Relaxed structures: C2H4O2SSe

In C2H4O2SSe, every C atom was replaced by Si or Ge. Each began in the structure of C2H4O2SSe, and the atoms and the lattice relaxed within its symmetry.

Ge2H4O2SSe (Pc), relaxed in rVV10:
{"group": "Pc", "cell": {"a": 5.827, "b": 6.164, "c": 8.631, "beta": 107.79}, "sites": [["Ge", "2a", 0.386, 0.0493, 0.6656], ["Ge", "2a", 0.8627, 0.4952, 0.8657], ["H", "2a", 0.0808, 0.4108, 0.0035], ["H", "2a", 0.3119, 0.1181, 0.4854], ["H", "2a", 0.4607, 0.1839, 0.2177], ["H", "2a", 0.8936, 0.3546, 0.2314], ["O", "2a", 0.0601, 0.0085, 0.1841], ["O", "2a", 0.7727, 0.2477, 0.48], ["S", "2a", 0.8444, 0.1598, 0.6614], ["Se", "2a", 0.4696, 0.3521, 0.8544]]}

Ge2H4O2SSe (Pc), relaxed in r2SCAN+D3(BJ):
{"group": "Pc", "cell": {"a": 5.685, "b": 6.173, "c": 8.568, "beta": 107.6}, "sites": [["Ge", "2a", 0.3891, 0.0575, 0.6639], ["Ge", "2a", 0.8645, 0.4796, 0.8617], ["H", "2a", 0.075, 0.3947, 0.0031], ["H", "2a", 0.3084, 0.12, 0.484], ["H", "2a", 0.4627, 0.171, 0.2205], ["H", "2a", 0.9016, 0.3582, 0.2387], ["O", "2a", 0.0573, 0.0061, 0.6837], ["O", "2a", 0.7787, 0.2648, 0.4854], ["S", "2a", 0.8401, 0.1691, 0.6593], ["Se", "2a", 0.465, 0.3534, 0.8488]]}
